Computed properties of CaIrCoSi2 (I-4m2)

The starting structure is a calculated one from the Open Quantum Materials Database.

How was it computed?
We optimised the atoms and lattice with plane-wave r2SCAN in our DFT code, keeping the symmetry. For comparison we relaxed it with the hybrid HSE06 (our DFT code).

Computing times, on virtual CPUs of a shared AMD EPYC server
Method | k-points | One run
r2SCAN (our DFT code) | 10×10×10 | 50 s on 1 CPU
LAK (VASP) | 10×10×10 | not given
HSE06 (our DFT code) | 8×8×8 | 41 s on 4 CPUs
PBEsol+DMFT (w2dynamics) | 12×12×12 | not given
One run is the wall time to compute the 5-atom cell from scratch, at fixed geometry with those k-points, plus any analysis of its bands, orbitals and charges, which differs between methods. DMFT's k-points and times are for primitive cells, which can have fewer atoms, and one run covers its bands and all the iterations of its loop.

The properties listed below are for a state with no moment on Co. The plasma energy is the unscreened one, from the bands' slopes on the Fermi surface, which was sampled on a fine grid of its own, and not on the k-mesh. It is not the plasmon's energy, which is shifted by transitions between bands. Among metals that have been measured, Drude fits to optical data mostly come within 10% of such values for simple and noble metals. They are up to about 40% lower for transition metals and their compounds, and lower still for strongly correlated ones. The mean over directions is a root mean square. Spin-orbit coupling can matter with Ir: in tests on metals with 5d elements, it lowered the plasma energy by 5% typically and 17% at most. The resistivity is only the part that phonons cause in a perfect, ordered crystal, by the Boltzmann equation with harmonic phonons and no thermal expansion. In tests, half of 74 compounds measured 1.1 to 2 times r2SCAN's value, or 1.2 to 2.1 times PBEsol's, in part from their defects. A quarter measured more, carbides often several times as much, and a few about a third less than was computed. Spin-orbit coupling is left out, and can matter with Ir: in tests with Ta, W, Re, Ir and Pt, leaving it out put the resistivity 4 to 36% low. The mean over directions is the inverse of the mean conductivity, and is near a polycrystal's value. HSE06 tends to make a metal's bands too wide and its moments too large, so a GGA is often nearer to measurement.

Where are the atoms?
data_CaIrCoSi2
_symmetry_space_group_name_H-M 'I-4m2'
_symmetry_Int_Tables_number 119
_cell_length_a 3.978
_cell_length_b 3.978
_cell_length_c 9.987
_cell_angle_alpha 90
_cell_angle_beta 90
_cell_angle_gamma 90
loop_
_atom_site_label
_atom_site_fract_x
_atom_site_fract_y
_atom_site_fract_z
Si1 0 0 0.3716
Ca1 0 0 0
Co1 0 0.5 0.25
Ir1 0.5 0 0.25

What does the calculation predict?
Property | r2SCAN | HSE06
Formation energy (eV/atom) | −0.790 | −0.737
Volume per atom (Å³) | 15.80 | 15.72
Resistivity from phonons at 300 K (mean over directions), in μΩ cm | 11.8 | n/a
Drude plasma energy (mean over directions), in eV | 4.30 | n/a

It has no band gap in r2SCAN. It has none in HSE06 either. Dynamical mean-field theory (PBEsol+DMFT in w2dynamics; U = 7.3 eV and J = 0.88 eV on Co d) describes the paramagnet at 600 K. Such results depend on U and J. The paramagnet is a Fermi liquid. It has a mass enhancement of 1.1 and no large unscreened d moment.

What is known of its stability?
At 0 K, r2SCAN finds no imaginary vibration in a supercell of 320 atoms.